Relaxed structures: W3MoSe8

Biaxial strain was applied to W3MoSe8 in the (010) plane. Positive strain is tensile. Indices refer to the conventional cell of the ordered crystal (Pmm2). On the hexagonal axes of the simpler crystal in which Mo and W aren't told apart, (010) is of the type {0001}. The atoms and the rest of the lattice relaxed, so that the only stress is the imposed one.

W3MoSe8 (Pmm2), -2% biaxial strain in the (010) plane, relaxed in PBE+D3(BJ) (GPAW):
{"group": "Pmm2", "cell": {"a": 3.212, "b": 12.858, "c": 5.563}, "sites": [["Mo", "1b", 0, 0.5, 0.8325], ["Se", "2g", 0, 0.133, 0.8333], ["Se", "2g", 0, 0.3676, 0.166], ["Se", "2h", 0.5, 0.133, 0.3334], ["Se", "2h", 0.5, 0.3675, 0.6672], ["W", "1a", 0, 0, "1/6"], ["W", "1c", 0.5, 0, 0.6667], ["W", "1d", 0.5, 0.5, 0.3342]]}

W3MoSe8 (Pmm2), -1% biaxial strain in the (010) plane, relaxed in PBE+D3(BJ) (GPAW):
{"group": "Pmm2", "cell": {"a": 3.244, "b": 12.807, "c": 5.62}, "sites": [["Mo", "1b", 0, 0.5, 0.8324], ["Se", "2g", 0, 0.1326, 0.8333], ["Se", "2g", 0, 0.368, 0.1661], ["Se", "2h", 0.5, 0.1326, 0.3334], ["Se", "2h", 0.5, 0.3679, 0.6671], ["W", "1a", 0, 0, 0.1667], ["W", "1c", 0.5, 0, 0.6667], ["W", "1d", 0.5, 0.5, 0.3343]]}

W3MoSe8 (Pmm2), +1% biaxial strain in the (010) plane, relaxed in PBE+D3(BJ) (GPAW):
{"group": "Pmm2", "cell": {"a": 3.31, "b": 12.708, "c": 5.734}, "sites": [["Mo", "1b", 0, 0.5, 0.8323], ["Se", "2g", 0, 0.1317, 0.8333], ["Se", "2g", 0, 0.3689, 0.1664], ["Se", "2h", 0.5, 0.1316, 0.3334], ["Se", "2h", 0.5, 0.3688, 0.6668], ["W", "1a", 0, 0, 0.1667], ["W", "1c", 0.5, 0, 0.6667], ["W", "1d", 0.5, 0.5, 0.3344]]}

W3MoSe8 (Pmm2), +2% biaxial strain in the (010) plane, relaxed in PBE+D3(BJ) (GPAW):
{"group": "Pmm2", "cell": {"a": 3.343, "b": 12.66, "c": 5.79}, "sites": [["Mo", "1b", 0, 0.5, 0.8323], ["Se", "2g", 0, 0.1312, 0.8333], ["Se", "2g", 0, 0.3693, 0.1665], ["Se", "2h", 0.5, 0.1312, 0.3334], ["Se", "2h", 0.5, 0.3692, 0.6667], ["W", "1a", 0, 0, 0.1667], ["W", "1c", 0.5, 0, 0.6667], ["W", "1d", 0.5, 0.5, 0.3344]]}

W3MoSe8 (Pmm2), +2% biaxial strain in the (010) plane, other dimensions held, relaxed in PBE+D3(BJ) (GPAW):
{"group": "Pmm2", "cell": {"a": 3.343, "b": 12.756, "c": 5.79}, "sites": [["Mo", "1b", 0, 0.5, 0.8323], ["Se", "2g", 0, 0.1303, 0.8334], ["Se", "2g", 0, 0.3702, 0.1665], ["Se", "2h", 0.5, 0.1303, 0.3334], ["Se", "2h", 0.5, 0.37, "2/3"], ["W", "1a", 0, 0, 0.1667], ["W", "1c", 0.5, 0, 0.6667], ["W", "1d", 0.5, 0.5, 0.3344]]}
